Relaxed structures: IrBi3O7

In IrBi3O7, one Bi atom in 12 (4-fold site) was replaced by P, S or Se. All runs used one cell of 44 atoms, in which the atoms and the lattice relaxed.

IrBi3O7 (Cmcm), relaxed in PBEsol:
{"group": "Cmcm", "cell": {"a": 7.675, "b": 10.668, "c": 7.467}, "sites": [["Bi", "4a", 0, 0, 0], ["Bi", "8g", 0.2345, 0.2648, 0.25], ["Ir", "4b", 0, 0.5, 0], ["O", "4c", 0, 0.1373, 0.25], ["O", "4c", 0, 0.1374, 0.75], ["O", "4c", 0, 0.4405, 0.25], ["O", "16h", 0.1923, 0.3787, 0.5292]]}

P substituting for Bi (4-fold site) in IrBi3O7 (Cmcm), 1 in 12, relaxed in PBEsol (doubtful: the cell's symmetry or starting geometry may have kept it from a lower structure):
{"group": "C2/m", "cell": {"a": 18.164, "b": 7.633, "c": 10.565, "beta": 125.22}, "sites": [["Bi", "2d", 0, 0.5, 0.5], ["Bi", "4i", 0.2497, 0.5, 0.7458], ["Bi", "8j", 0.1217, 0.2627, 0.353], ["Bi", "8j", 0.1228, 0.2325, 0.8628], ["Ir", "2b", 0, 0.5, 0], ["Ir", "2c", 0, 0, 0.5], ["Ir", "4i", 0.2499, 0.5, 0.2509], ["O", "4i", 0.0749, 0, 0.1841], ["O", "4i", 0.0834, 0, 0.9772], ["O", "4i", 0.1249, 0, 0.6829], ["O", "4i", 0.1254, 0.5, 0.1915], ["O", "4i", 0.1291, 0.5, 0.4829], ["O", "4i", 0.1331, 0.5, 0.7676], ["O", "8j", 0.0129, 0.2025, 0.3929], ["O", "8j", 0.0148, 0.3263, 0.8827], ["O", "8j", 0.2335, 0.3005, 0.1143], ["O", "8j", 0.234, 0.1954, 0.6133], ["P", "2a", 0, 0, 0]]}

P substituting for Bi (4-fold site) in IrBi3O7 (Cmcm), 1 in 12, relaxed in r2SCAN (doubtful: the cell's symmetry or starting geometry may have kept it from a lower structure):
{"group": "C2/m", "cell": {"a": 18.209, "b": 7.658, "c": 10.59, "beta": 125.18}, "sites": [["Bi", "2d", 0, 0.5, 0.5], ["Bi", "4i", 0.2478, 0.5, 0.743], ["Bi", "8j", 0.1211, 0.2625, 0.3536], ["Bi", "8j", 0.1225, 0.2332, 0.8651], ["Ir", "2b", 0, 0.5, 0], ["Ir", "2c", 0, 0, 0.5], ["Ir", "4i", 0.2499, 0.5, 0.2512], ["O", "4i", 0.0726, 0, 0.1817], ["O", "4i", 0.0837, 0, 0.9792], ["O", "4i", 0.1248, 0, 0.6802], ["O", "4i", 0.1256, 0.5, 0.1915], ["O", "4i", 0.1287, 0.5, 0.4812], ["O", "4i", 0.1338, 0.5, 0.7669], ["O", "8j", 0.0135, 0.2037, 0.3931], ["O", "8j", 0.0154, 0.3286, 0.8801], ["O", "8j", 0.2318, 0.2999, 0.1128], ["O", "8j", 0.2326, 0.1965, 0.6122], ["P", "2a", 0, 0, 0]]}

S substituting for Bi (4-fold site) in IrBi3O7 (Cmcm), 1 in 12, relaxed in PBEsol (doubtful: the cell's symmetry or starting geometry may have kept it from a lower structure):
{"group": "C2/m", "cell": {"a": 18.126, "b": 7.722, "c": 10.521, "beta": 125.31}, "sites": [["Bi", "2d", 0, 0.5, 0.5], ["Bi", "4i", 0.2494, 0, 0.2478], ["Bi", "8j", 0.1219, 0.2623, 0.8923], ["Bi", "8j", 0.1235, 0.2316, 0.3845], ["Ir", "2b", 0, 0.5, 0], ["Ir", "2c", 0, 0, 0.5], ["Ir", "4i", 0.2496, 0, 0.7507], ["O", "4i", 0.0934, 0, 0.9712], ["O", "4i", 0.1034, 0, 0.2309], ["O", "4i", 0.125, 0, 0.5636], ["O", "4i", 0.1258, 0.5, 0.7714], ["O", "4i", 0.1258, 0.5, 0.0623], ["O", "4i", 0.1319, 0.5, 0.4979], ["O", "8j", 0.015, 0.1963, 0.6356], ["O", "8j", 0.0155, 0.3259, 0.1441], ["O", "8j", 0.234, 0.191, 0.8565], ["O", "8j", 0.2345, 0.3042, 0.3539], ["S", "2a", 0, 0, 0]]}

Se substituting for Bi (4-fold site) in IrBi3O7 (Cmcm), 1 in 12, relaxed in PBEsol (doubtful: the cell's symmetry or starting geometry may have kept it from a lower structure):
{"group": "C2/m", "cell": {"a": 18.184, "b": 7.721, "c": 10.558, "beta": 125.36}, "sites": [["Bi", "2d", 0, 0.5, 0.5], ["Bi", "4i", 0.2495, 0, 0.2488], ["Bi", "8j", 0.123, 0.2639, 0.8914], ["Bi", "8j", 0.1239, 0.2327, 0.3864], ["Ir", "2b", 0, 0.5, 0], ["Ir", "2c", 0, 0, 0.5], ["Ir", "4i", 0.2498, 0, 0.7505], ["O", "4i", 0.104, 0, 0.9767], ["O", "4i", 0.1067, 0, 0.2367], ["O", "4i", 0.1251, 0, 0.5643], ["O", "4i", 0.1256, 0.5, 0.0632], ["O", "4i", 0.1266, 0.5, 0.7683], ["O", "4i", 0.1295, 0.5, 0.4932], ["O", "8j", 0.0147, 0.1955, 0.6356], ["O", "8j", 0.0152, 0.3218, 0.1413], ["O", "8j", 0.2345, 0.1915, 0.8567], ["O", "8j", 0.2347, 0.3049, 0.3548], ["Se", "2a", 0, 0, 0]]}

Se substituting for Bi (4-fold site) in IrBi3O7 (Cmcm), 1 in 12, relaxed in r2SCAN (doubtful: the cell's symmetry or starting geometry may have kept it from a lower structure):
{"group": "C2/m", "cell": {"a": 18.201, "b": 7.767, "c": 10.551, "beta": 125.26}, "sites": [["Bi", "2d", 0, 0.5, 0.5], ["Bi", "4i", 0.2479, 0.5, 0.7496], ["Bi", "8j", 0.1225, 0.2625, 0.8903], ["Bi", "8j", 0.124, 0.2326, 0.3845], ["Ir", "2b", 0, 0.5, 0], ["Ir", "2c", 0, 0, 0.5], ["Ir", "4i", 0.2496, 0, 0.7506], ["O", "4i", 0.1013, 0, 0.971], ["O", "4i", 0.107, 0, 0.2376], ["O", "4i", 0.125, 0, 0.5646], ["O", "4i", 0.1259, 0.5, 0.064], ["O", "4i", 0.1263, 0.5, 0.7688], ["O", "4i", 0.1309, 0.5, 0.4965], ["O", "8j", 0.0157, 0.1965, 0.6371], ["O", "8j", 0.0159, 0.3244, 0.1437], ["O", "8j", 0.2332, 0.1914, 0.8561], ["O", "8j", 0.2339, 0.3044, 0.3543], ["Se", "2a", 0, 0, 0]]}
